Relaxed structures: LuHfNbAl

In LuHfNbAl, every Hf atom was replaced by Ti or Zr. Each began in the structure of LuHfNbAl, and the atoms and the lattice relaxed within its symmetry.

LuTiNbAl (Pmm2), held on the lattice of LuHfNbAl, relaxed in PBE (VASP):
{"group": "Pmm2", "cell": {"a": 3.108, "b": 4.976, "c": 5.423}, "sites": [["Al", "1b", 0, 0.5, 0.6892], ["Lu", "1c", 0.5, 0, 0.5061], ["Nb", "1a", 0, 0, 0.0033], ["Ti", "1d", 0.5, 0.5, 0.1348]]}
